Computed properties of IrRhIn2 (P4/mmm)

The starting structure is a calculated one from the Alexandria database (agm003179815).

Method
Our DFT code relaxed the cell in r2SCAN, with our DFT code's soft PAW datasets, plane waves to 500 eV, Gaussian smearing of 0.1 eV. A copy was also relaxed with the hybrid HSE06 (our DFT code).

Computing times, on virtual CPUs of a shared Intel Xeon server
Method | k-points | One run
r2SCAN (our DFT code) | 8×8×12 | 66 s on 1 CPU
r2SCAN (VASP) | 8×8×12 | not given
r2SCAN+rVV10+SOC (our DFT code) | 8×8×12 | 2.3 min on 1 CPU
HSE06 (our DFT code) | 7×7×10 | 51 s on 4 CPUs
RPA@r2SCAN (VASP) | n/a | not given
PBEsol+DMFT (w2dynamics) | 18×12×12 | not given
One run is the wall time to compute the 4-atom cell from scratch, at fixed geometry with those k-points, plus any analysis of its bands, orbitals and charges, which differs between methods. The RPA's time for a cell covers about twenty starts of its program, on the primitive cell and several k-meshes, which count as one run. DMFT's k-points and times are for primitive cells, which can have fewer atoms, and one run covers its bands and all the iterations of its loop.

The plasma energy is the unscreened one, from the bands' slopes on the Fermi surface, which was sampled on a fine grid of its own, and not on the k-mesh. It is not the plasmon's energy, which is shifted by transitions between bands. Among metals that have been measured, Drude fits to optical data mostly come within 10% of such values for simple and noble metals. They are up to about 40% lower for transition metals and their compounds, and lower still for strongly correlated ones. The mean over directions is a root mean square. Spin-orbit coupling can matter with Ir: in tests on metals with 5d elements, it lowered the plasma energy by 5% typically and 17% at most. The product ρλ of resistivity and mean free path follows from the Fermi surface alone, which was sampled on a fine grid of its own, and not on the k-mesh. It assumes one mean free path λ for all electrons, and gives neither ρ nor λ by itself. The smaller it is, the less resistivity a thin film's or wire's surfaces add. As a guide to real films it is rough: among metals that have been measured, fits to resistivity against thickness match it for some, and are larger for most, at times tenfold. The mean over directions is a harmonic one. Spin-orbit coupling can matter with Ir: in tests on W and Pt, it raised ρλ by 10 to 25%. HSE06 tends to make a metal's bands too wide and its moments too large, so a GGA is often nearer to measurement.

Properties
Method | Formation energy (eV/atom) | Volume per atom (Å³) | Drude plasma energy (mean over directions), in eV | Resistivity times mean free path, ρλ (mean over directions), in 10⁻¹⁶ Ω m²
r2SCAN | −0.327 | 16.61 | 5.00 | 14.6
HSE06 | −0.432 | 16.50 | n/a | n/a

It has no band gap in r2SCAN, and the states at the Fermi level are mainly Rh d and Ir d. It has none in HSE06 either. Dynamical mean-field theory (PBEsol+DMFT in w2dynamics; U = 4.5 eV and J = 0.67 eV on Rh d) describes the paramagnet at 600 K. Such results depend on U and J. The paramagnet is a Fermi liquid. It has a mass enhancement of 1.1 and no large unscreened d moment.

Stability
At 0 K, PBEsol in our DFT code finds it unstable against strain, though HSE06 finds no imaginary vibration at the zone centre. The RPA's numerical error is about 5 meV per atom in a crystal with a clear gap and 15 in one without, or at times three times that, so it doesn't resolve smaller differences. In RPA@r2SCAN (VASP), at the r2SCAN geometry, this crystal's formation energy from the elements is −0.330 eV/atom.

Structure
The crystal is tetragonal (P4/mmm). Its primitive cell in POSCAR format:
IrRhIn2
1.0
4.5909 0 0
0 4.5909 0
0 0 3.1514
Rh In Ir
1 2 1
Direct
0 0 0
0 0.5 0.5
0.5 0 0.5
0.5 0.5 0